Relaxed structures: In3P2As

Films of In3P2As with (10-10) faces were cut to different thicknesses. Each has the bulk's composition, and bare surfaces. The in-plane lattice was held at the bulk's, and all atoms relaxed.

In3P2As (P63mc), relaxed in HSE06 (VASP):
{"group": "P6_3mc", "cell": {"a": 4.213, "c": 20.738}, "sites": [["As", "2b", "1/3", "2/3", 0.4578], ["In", "2b", "1/3", "2/3", 0.0031], ["In", "2b", "1/3", "2/3", 0.3303], ["In", "2b", "1/3", "2/3", 0.6667], ["P", "2b", "1/3", "2/3", 0.1266], ["P", "2b", "1/3", "2/3", 0.7904]]}

The (10-10) surface of In3P2As (P63mc), 3.6 Å film, relaxed in r2SCAN (VASP):
12
Lattice="4.2135 0 0 0 20.7821 0 0 0 14.2114" pbc="T T F"
As 2.107 11.417 5.926
P 2.107 4.455 6.33
P 2.107 18.351 6.322
In 0 10.213 6.831
In 0 17.177 7.007
In 0 3.332 7.103
In 2.107 13.723 7.108
In 2.107 6.785 7.204
In 2.107 20.604 7.38
P 0 7.96 7.889
P 0 14.846 7.882
As 0 1.026 8.286

The (10-10) surface of In3P2As (P63mc), 3.6 Å film, relaxed in PBEsol (VASP):
12
Lattice="4.1963 0 0 0 20.6913 0 0 0 14.2114" pbc="T T F"
As 2.098 11.371 5.901
P 2.098 4.437 6.295
P 2.098 18.272 6.293
In 0 10.163 6.825
In 0 17.099 7.006
In 0 3.318 7.096
In 2.098 13.663 7.115
In 2.098 6.754 7.206
In 2.098 20.509 7.386
P 0 7.926 7.918
P 0 14.783 7.916
As 0 1.026 8.31

The (10-10) surface of In3P2As (P63mc), 3.6 Å film, relaxed in HSE06 (VASP):
12
Lattice="4.2125 0 0 0 20.737 0 0 0 14.2114" pbc="T T F"
As 2.106 11.395 5.918
P 2.106 4.445 6.325
P 2.106 18.314 6.317
In 0 10.189 6.82
In 0 17.138 6.999
In 0 3.323 7.098
In 2.106 13.691 7.114
In 2.106 6.769 7.212
In 2.106 20.557 7.392
P 0 7.945 7.894
P 0 14.814 7.886
As 0 1.026 8.293

The (10-10) surface of In3P2As (P63mc), 7.3 Å film, relaxed in r2SCAN (VASP):
24
Lattice="4.2135 0 0 0 20.7821 0 0 0 17.8454" pbc="T T F"
As 2.107 11.239 6.141
P 2.107 4.401 6.216
P 2.107 18.088 6.263
In 2.107 20.431 7.001
In 2.107 6.707 7.075
In 2.107 13.602 7.111
In 0 3.706 7.482
In 0 10.537 7.562
In 0 17.436 7.556
As 0 0.998 7.693
P 0 7.918 7.786
P 0 14.827 7.826
P 0 4.436 10.02
P 0 18.309 10.06
As 0 11.39 10.152
In 0 0.146 10.284
In 0 7.044 10.289
In 0 14.097 10.364
In 2.107 3.211 10.734
In 2.107 10.04 10.845
In 2.107 17.098 10.771
P 2.107 7.696 11.582
P 2.107 14.792 11.63
As 2.107 0.847 11.705

The (10-10) surface of In3P2As (P63mc), 7.3 Å film, relaxed in PBEsol (VASP):
24
Lattice="4.1963 0 0 0 20.6913 0 0 0 17.8454" pbc="T T F"
As 2.098 11.178 6.136
P 2.098 4.377 6.208
P 2.098 17.993 6.261
In 2.098 20.325 7.032
In 2.098 6.669 7.102
In 2.098 13.527 7.139
In 0 3.71 7.495
In 0 10.506 7.579
In 0 17.368 7.575
As 0 1.006 7.696
P 0 7.894 7.792
P 0 14.767 7.832
P 0 4.421 10.013
As 0 11.352 10.149
P 0 18.239 10.053
In 0 0.16 10.266
In 0 7.023 10.271
In 0 14.056 10.351
In 2.098 3.182 10.706
In 2.098 17.015 10.744
In 2.098 9.979 10.814
P 2.098 7.647 11.584
P 2.098 14.723 11.638
As 2.098 0.832 11.71

The (10-10) surface of In3P2As (P63mc), 7.3 Å film, relaxed in HSE06 (VASP):
24
Lattice="4.2125 0 0 0 20.737 0 0 0 17.8454" pbc="T T F"
As 2.106 11.217 6.135
P 2.106 4.391 6.213
P 2.106 18.049 6.262
In 2.106 20.388 7.006
In 2.106 6.692 7.078
In 2.106 13.574 7.116
In 0 3.699 7.475
In 0 10.514 7.551
In 0 17.399 7.551
As 0 0.993 7.706
P 0 7.897 7.791
P 0 14.792 7.834
P 0 4.424 10.012
As 0 11.361 10.139
P 0 18.266 10.054
In 0 0.146 10.295
In 0 7.031 10.295
In 0 14.068 10.37
In 2.106 3.205 10.73
In 2.106 10.019 10.839
In 2.106 17.061 10.767
P 2.106 7.681 11.584
P 2.106 14.76 11.632
As 2.106 0.848 11.711

The (10-10) surface of In3P2As (P63mc), 10.9 Å film, relaxed in r2SCAN (VASP):
36
Lattice="4.2135 0 0 0 20.7821 0 0 0 21.4795" pbc="T T F"
As 2.107 11.2 6.085
P 2.107 4.338 6.267
P 2.107 18.031 6.29
In 2.107 20.384 6.962
In 2.107 6.656 7.062
In 2.107 13.555 7.061
In 0 10.512 7.521
As 0 0.969 7.636
In 0 3.683 7.564
In 0 17.404 7.605
P 0 7.898 7.748
P 0 14.793 7.778
P 0 4.438 10.056
As 0 11.331 10.072
P 0 18.228 10.077
In 0 0.022 10.153
In 0 7.018 10.21
In 0 13.981 10.251
In 2.107 3.59 11.229
In 2.107 10.413 11.326
In 2.107 17.409 11.27
As 2.107 0.94 11.408
P 2.107 7.837 11.402
P 2.107 14.829 11.423
P 2.107 4.402 13.701
P 2.107 18.289 13.732
As 2.107 11.361 13.843
In 2.107 7.013 13.875
In 2.107 14.074 13.915
In 2.107 0.121 13.959
In 0 3.164 14.418
In 0 17.048 14.418
In 0 9.993 14.518
P 0 7.64 15.189
P 0 14.729 15.212
As 0 0.809 15.394

The (10-10) surface of In3P2As (P63mc), 10.9 Å film, relaxed in PBEsol (VASP):
36
Lattice="4.1963 0 0 0 20.6913 0 0 0 21.4795" pbc="T T F"
As 2.098 11.143 6.087
P 2.098 4.312 6.271
P 2.098 17.939 6.295
In 2.098 20.281 7.003
In 2.098 6.616 7.103
In 2.098 13.482 7.101
In 0 10.473 7.535
In 0 3.68 7.584
In 0 17.334 7.623
As 0 0.975 7.651
P 0 7.87 7.766
P 0 14.733 7.794
P 0 4.424 10.059
As 0 11.283 10.071
P 0 18.149 10.077
In 0 0.023 10.152
In 0 6.993 10.211
In 0 13.925 10.252
In 2.098 3.579 11.228
In 2.098 10.368 11.328
In 2.098 17.338 11.268
As 2.098 0.938 11.409
P 2.098 7.804 11.403
P 2.098 14.769 11.421
P 2.098 4.388 13.685
P 2.098 18.216 13.713
As 2.098 11.321 13.829
In 2.098 0.127 13.944
In 2.098 6.988 13.856
In 2.098 14.026 13.895
In 0 3.136 14.379
In 0 16.962 14.377
In 0 9.935 14.476
P 0 7.593 15.184
P 0 14.657 15.208
As 0 0.797 15.392
